Hf2TaTiSi8 (Pm)

Hf2TaTiSi8 was derived from HfTiSi4 (P21/m; itself made from TiSi2 by substitution) by replacing 50% of the Ti by Ta in an ordered pattern.

PBEsol: plane-wave DFT, gave the structure
PET-MAD-S 1.6: machine-learned potential, relaxed for itself

Computing times, on virtual CPUs of a shared Intel Xeon (Granite Rapids) server
Method | k-points | One run
PBEsol | 5×9×5 | 4.2 min on 1 CPU
r2SCAN | 5×9×5 | 8.3 min on 1 CPU
PET-MAD-S 1.6 | n/a | under 1 s on 1 CPU
One run is the wall time to compute the 12-atom cell from scratch, at fixed geometry with those k-points, plus any analysis of its bands, orbitals and charges, which differs between methods.

The density of states is a broadened average over interpolated bands, and can be 20% or more from the value at the Fermi level itself.

The crystal is monoclinic (Pm). Its primitive cell in POSCAR format:
Hf2TaTiSi8
1.0
7.2121 0 0.0261
0 3.6025 0
-1.816 0 6.9511
Si Ta Ti Hf
8 1 1 2
Direct
0.8809 0.75 0.9622
0.1115 0.25 0.0311
0.4984 0.75 0.1261
0.5044 0.25 0.8721
0.878 0.75 0.4781
0.1097 0.25 0.5239
0.5092 0.75 0.6261
0.5011 0.25 0.3789
0.2144 0.75 0.3053
0.7907 0.25 0.6971
0.2089 0.75 0.8007
0.7928 0.25 0.1984

At 0 K, PET-MAD-S 1.6 finds no imaginary vibration in a supercell of 24 atoms. Its PBEsol energy of mixing from HfTiSi4 and HfTaSi4 in the P21/m structure is −4 meV/atom.

Property | PBEsol | PET-MAD-S 1.6
Formation energy (eV/atom) | −0.580 | −0.489
Volume per atom (Å³) | 15.06 | 15.24
Bulk modulus (GPa) | n/a | 137
Density of states within 0.4 eV of E_F (states/eV per atom) | 0.34 | n/a

It has no band gap in PBEsol, and the states at the Fermi level are mainly Si p, Hf d and Ti d.